Orthorhombic Y3Mn4Ga4 from first principles

The starting structure is that of Y3Cu4Ge4 (Immm), with Cu replaced by Mn, and Ge replaced by Ga.

Method
VASP relaxed the atoms and the lattice in PBE, with PBE PAW potentials (Mn_pv, Ga_d, Y_sv), a 520 eV cutoff, Gaussian smearing of 0.1 eV and 6×4×2 k-points along the computed cell's own vectors. The spins are collinear and spin–orbit coupling is left out, so no moment has an orbital part. An atom's moment is the part within a sphere round it, so the atoms' moments needn't add up to the cell's. In a test, such moments on V to Ni lay typically 0.2 to 0.4 μB from measured ordered moments. In a test, a search of spin orders like the one below ended with antiparallel spins for three in four known antiferromagnets, and with parallel ones for seven in eight ferromagnets.

Computing times, on virtual CPUs of a shared Intel Xeon server
Method | k-points | Work | Runs | Total CPU time
PBE (VASP) | 6×4×2 | 1 cell of 22 atoms, relaxed | 13 | 36 h
A total includes any relaxation, mostly from another method's geometry, and further runs for band edges, spin states, other properties or references, whose cells and meshes can differ.

The PBE formation energy is against the pure elements, each relaxed by the same method, and has no fitted corrections. In a test on known compounds, such values lay typically 0.05 eV per atom from measured enthalpies, and over 0.18 in one case of ten. It doesn't show whether the crystal is stable against other compounds.

Results
Net spin moment of the 22-atom cell: PBE gives 0.00 μB
Formation energy: PBE gives −0.312 eV/atom
Volume: PBE gives 18.86 Å³ per atom

In PBE the state given has antiparallel spins that cancel, and no gap or one of under 0.1 eV. Its spins started with sizes of 4 μB on Mn. The cell was doubled to hold this order. The crystal was first relaxed from a start with parallel spins, and two other patterns of signs were then tried at that geometry. The lower lay 58 meV per atom of Mn below the first state, so it was relaxed in its turn and is the one given. The first had parallel spins, with a net moment of 24.91 μB for this cell. An order that wasn't tried may lie lower. The relaxation kept the symmetry of the atoms and their starting spins. Any distortions of under 0.02 Å were then averaged out.

Structure
The crystal is orthorhombic (Immm). Its 22-atom cell in extended XYZ format, in Å:
22
Lattice="-4.3878 0 0 0 6.6894 0 0 0 -14.1367" pbc="T T T"
Mn 0 5.49 -4.634
Mn 0 1.2 -4.634
Mn -2.194 2.145 -2.434
Mn -2.194 4.544 -2.434
Mn -2.194 2.145 -11.703
Mn -2.194 4.544 -11.703
Mn 0 5.49 -9.502
Mn 0 1.2 -9.502
Ga 0 3.345 -3.051
Ga -2.194 0 -4.018
Ga -2.194 5.399 0
Ga -2.194 1.29 0
Ga -2.194 0 -10.119
Ga 0 3.345 -11.086
Ga 0 2.054 -7.068
Ga 0 4.635 -7.068
Y 0 3.345 0
Y 0 0 -1.796
Y -2.194 3.345 -5.272
Y -2.194 0 -7.068
Y -2.194 3.345 -8.864
Y 0 0 -12.341

Spin moments in μB, in the same order of atoms:
PBE: 3.13 −3.13 3.13 −3.13 −3.13 3.13 −3.13 3.13 0.00 0.00 0.00 0.00 0.00 0.00 0.00 0.00 0.00 0.00 0.00 0.00 0.00 0.00